Relaxed structures: Zn2PI

Sheets with different numbers of (0001) layers were taken from layered Zn2PI, stacked as in the bulk. Indices refer to the conventional cell of the ordered crystal (R3m). Each sheet stands free in vacuum, and its atoms and in-plane lattice relaxed.

Zn2PI (R3m), relaxed in PBE+D3(BJ) (GPAW):
{"group": "R3m", "cell": {"a": 4.044, "c": 21.298}, "sites": [["I", "3a", 0, 0, 0.6229], ["P", "3a", 0, 0, 0.1317], ["Zn", "3a", 0, 0, 0.0258], ["Zn", "3a", 0, 0, 0.4696]]}

A sheet of Zn2PI (R3m), 1 layer, relaxed in PBE+D3(BJ) (GPAW):
4
Lattice="4.0443 0 0 -2.0221 3.5024 0 0 0 16.861" pbc="T T F"
Zn 2.022 1.167 6.536
P 0 2.335 6.585
Zn 0 2.335 8.846
I 0 0 10.348

A sheet of Zn2PI (R3m), 2 layers, relaxed in PBE+D3(BJ) (GPAW):
8
Lattice="4.0434 0 0 -2.0217 3.5017 0 0 0 24.5615" pbc="T T F"
Zn 2.022 1.167 6.83
P 0 2.334 6.877
Zn 0 2.334 9.138
I 0 0 10.627
Zn 0 0 13.912
P 2.022 1.167 14.012
Zn 2.022 1.167 16.269
I 0 2.334 17.766

A sheet of Zn2PI (R3m), 3 layers, relaxed in PBE+D3(BJ) (GPAW):
12
Lattice="4.0432 0 0 -2.0216 3.5015 0 0 0 32.2621" pbc="T T F"
Zn 2.022 1.167 7.136
P 0 2.334 7.181
Zn 0 2.334 9.441
I 0 0 10.929
Zn 0 0 14.205
P 2.022 1.167 14.301
Zn 2.022 1.167 16.557
I 0 2.334 18.039
Zn 0 2.334 21.312
P 0 0 21.412
Zn 0 0 23.669
I 2.022 1.167 25.165

A sheet of Zn2PI (R3m), 4 layers, relaxed in PBE+D3(BJ) (GPAW):
16
Lattice="4.0433 0 0 -2.0216 3.5016 0 0 0 39.9627" pbc="T T F"
Zn 2.022 1.167 7.427
P 0 2.334 7.473
Zn 0 2.334 9.734
I 0 0 11.222
Zn 0 0 14.502
P 2.022 1.167 14.598
Zn 2.022 1.167 16.854
I 0 2.334 18.336
Zn 0 2.334 21.609
P 0 0 21.706
Zn 0 0 23.963
I 2.022 1.167 25.445
Zn 2.022 1.167 28.722
P 0 2.334 28.822
Zn 0 2.334 31.079
I 0 0 32.576
